Relaxed structures: Nb3Sn

In Nb3Sn, one Sn atom in 8 was replaced by Mg or Fe. All runs used one cell of 32 atoms, in which the atoms and the lattice relaxed.

Mg substituting for Sn in Nb3Sn (Pm-3n), 1 in 8, relaxed in PBEsol (our DFT code):
{"group": "Im-3", "cell": {"a": 10.511}, "sites": [["Mg", "2a", 0, 0, 0], ["Nb", "24g", 0, 0.1246, 0.2505], ["Nb", "24g", 0, 0.3741, 0.2497], ["Sn", "6b", 0, 0, 0.5], ["Sn", "8c", 0.25, 0.25, 0.25]]}

Mg substituting for Sn in Nb3Sn (Pm-3n), 1 in 8, relaxed in r2SCAN (VASP):
{"group": "Im-3", "cell": {"a": 10.595}, "sites": [["Mg", "2a", 0, 0, 0], ["Nb", "24g", 0, 0.1246, 0.2503], ["Nb", "24g", 0, 0.3742, 0.2497], ["Sn", "6b", 0, 0, 0.5], ["Sn", "8c", 0.25, 0.25, 0.25]]}

Fe substituting for Sn in Nb3Sn (Pm-3n), 1 in 8, spin-polarized, relaxed in PBEsol (our DFT code):
{"group": "Im-3", "cell": {"a": 10.46}, "sites": [["Fe", "2a", 0, 0, 0], ["Nb", "24g", 0, 0.1208, 0.2424], ["Nb", "24g", 0, 0.3743, 0.2486], ["Sn", "6b", 0, 0, 0.5], ["Sn", "8c", 0.25, 0.25, 0.25]]}

Fe substituting for Sn in Nb3Sn (Pm-3n), 1 in 8, spin-polarized, relaxed in r2SCAN (VASP) (doubtful):
{"group": "Im-3", "cell": {"a": 10.557}, "sites": [["Fe", "2a", 0, 0, 0], ["Nb", "24g", 0, 0.1213, 0.2447], ["Nb", "24g", 0, 0.3744, 0.2487], ["Sn", "6b", 0, 0, 0.5], ["Sn", "8c", 0.25, 0.25, 0.25]]}
